Relaxed structures: FeAgO4

Biaxial strain was applied to FeAgO4 in the (100) plane. Positive strain is tensile. Indices refer to the conventional cell of the ordered crystal (I-4). The atoms and the rest of the lattice relaxed, so that the only stress is the imposed one.

FeAgO4 (I-4), spin-polarized, relaxed in PBEsol:
{"group": "I-4", "cell": {"a": 6.138, "c": 4.531}, "sites": [["Ag", "2a", 0, 0, 0], ["Fe", "2d", 0, 0.5, 0.75], ["O", "8g", 0.1194, 0.317, 0.9584]]}

FeAgO4 (I-4), spin-polarized, relaxed in HSE06:
{"group": "I-4", "cell": {"a": 6.079, "c": 4.886}, "sites": [["Ag", "2a", 0, 0, 0], ["Fe", "2d", 0, 0.5, 0.75], ["O", "8g", 0.1245, 0.3206, 0.9431]]}

FeAgO4 (I-4), -0.8% biaxial strain in the (100) plane, spin-polarized, relaxed in r2SCAN:
{"group": "C2", "cell": {"a": 8.56, "b": 4.503, "c": 6.036, "beta": 134.63}, "sites": [["Ag", "2a", 0, 0.9982, 0], ["Fe", "2b", 0, 0.2511, 0.5], ["O", "4c", 0.1276, 0.0389, 0.4477], ["O", "4c", 0.1792, 0.4615, 0.8069]]}

FeAgO4 (I-4), -0.8% biaxial strain in the (100) plane, spin-polarized, relaxed in PBEsol:
{"group": "C2", "cell": {"a": 8.638, "b": 4.495, "c": 6.088, "beta": 134.7}, "sites": [["Ag", "2a", 0, 0.9982, 0], ["Fe", "2b", 0, 0.2508, 0.5], ["O", "4c", 0.1215, 0.0399, 0.4387], ["O", "4c", 0.1823, 0.4606, 0.8036]]}

FeAgO4 (I-4), -0.8% biaxial strain in the (100) plane, spin-polarized, relaxed in HSE06:
{"group": "C2", "cell": {"a": 8.553, "b": 4.832, "c": 6.031, "beta": 134.64}, "sites": [["Ag", "2a", 0, 0.9989, 0], ["Fe", "2b", 0, 0.251, 0.5], ["O", "4c", 0.126, 0.0546, 0.4467], ["O", "4c", 0.1785, 0.4455, 0.8048]]}

FeAgO4 (I-4), +0.8% biaxial strain in the (100) plane, spin-polarized, relaxed in r2SCAN:
{"group": "C2", "cell": {"a": 8.62, "b": 4.576, "c": 6.081, "beta": 134.64}, "sites": [["Ag", "2a", 0, 0.0019, 0], ["Fe", "2b", 0, 0.749, 0.5], ["O", "4c", 0.1244, 0.9572, 0.4436], ["O", "4c", 0.18, 0.5423, 0.8043]]}

FeAgO4 (I-4), +0.8% biaxial strain in the (100) plane, spin-polarized, relaxed in PBEsol:
{"group": "C2", "cell": {"a": 8.708, "b": 4.567, "c": 6.14, "beta": 134.73}, "sites": [["Ag", "2a", 0, 0.0014, 0], ["Fe", "2b", 0, 0.7493, 0.5], ["O", "4c", 0.1174, 0.9563, 0.4338], ["O", "4c", 0.1832, 0.5434, 0.8004]]}

FeAgO4 (I-4), +0.8% biaxial strain in the (100) plane, spin-polarized, relaxed in HSE06:
{"group": "C2", "cell": {"a": 8.619, "b": 4.91, "c": 6.081, "beta": 134.68}, "sites": [["Ag", "2a", 0, 0.0019, 0], ["Fe", "2b", 0, 0.749, 0.5], ["O", "4c", 0.1221, 0.9418, 0.4418], ["O", "4c", 0.1795, 0.5577, 0.802]]}

FeAgO4 (I-4), +1.6% biaxial strain in the (100) plane, spin-polarized, relaxed in r2SCAN (doubtful):
{"group": "C2", "cell": {"a": 8.64, "b": 4.612, "c": 6.077, "beta": 134.31}, "sites": [["Ag", "2a", 0, 0.0034, 0], ["Fe", "2b", 0, 0.7481, 0.5], ["O", "4c", 0.1226, 0.9552, 0.4412], ["O", "4c", 0.1801, 0.5441, 0.8027]]}

FeAgO4 (I-4), +1.6% biaxial strain in the (100) plane, spin-polarized, relaxed in PBEsol:
{"group": "C2", "cell": {"a": 8.739, "b": 4.604, "c": 6.145, "beta": 134.48}, "sites": [["Ag", "2a", 0, 0.0026, 0], ["Fe", "2b", 0, 0.7486, 0.5], ["O", "4c", 0.1152, 0.9543, 0.4309], ["O", "4c", 0.1833, 0.5451, 0.7981]]}

FeAgO4 (I-4), +1.6% biaxial strain in the (100) plane, spin-polarized, relaxed in HSE06:
{"group": "C2", "cell": {"a": 8.644, "b": 4.949, "c": 6.079, "beta": 134.38}, "sites": [["Ag", "2a", 0, 0.0013, 0], ["Fe", "2b", 0, 0.7484, 0.5], ["O", "4c", 0.1202, 0.9405, 0.4392], ["O", "4c", 0.1797, 0.5596, 0.8003]]}

FeAgO4 (I-4), +1.6% biaxial strain in the (100) plane, other dimensions held, spin-polarized, relaxed in r2SCAN:
{"group": "C2", "cell": {"a": 8.675, "b": 4.612, "c": 6.085, "beta": 134.55}, "sites": [["Ag", "2a", 0, 0.9973, 0], ["Fe", "2b", 0, 0.2516, 0.5], ["O", "4c", 0.1221, 0.0448, 0.803], ["O", "4c", 0.1807, 0.4558, 0.5581]]}

FeAgO4 (I-4), +1.6% biaxial strain in the (100) plane, other dimensions held, spin-polarized, relaxed in PBEsol:
{"group": "C2", "cell": {"a": 8.75, "b": 4.604, "c": 6.138, "beta": 134.55}, "sites": [["Ag", "2a", 0, 0.9975, 0], ["Fe", "2b", 0, 0.2514, 0.5], ["O", "4c", 0.1155, 0.0457, 0.7995], ["O", "4c", 0.1835, 0.4549, 0.5683]]}

FeAgO4 (I-4), +1.6% biaxial strain in the (100) plane, other dimensions held, spin-polarized, relaxed in HSE06:
{"group": "C2", "cell": {"a": 8.668, "b": 4.949, "c": 6.08, "beta": 134.55}, "sites": [["Ag", "2a", 0, 0.9994, 0], ["Fe", "2b", 0, 0.2514, 0.5], ["O", "4c", 0.1195, 0.0593, 0.8002], ["O", "4c", 0.1801, 0.4403, 0.5592]]}
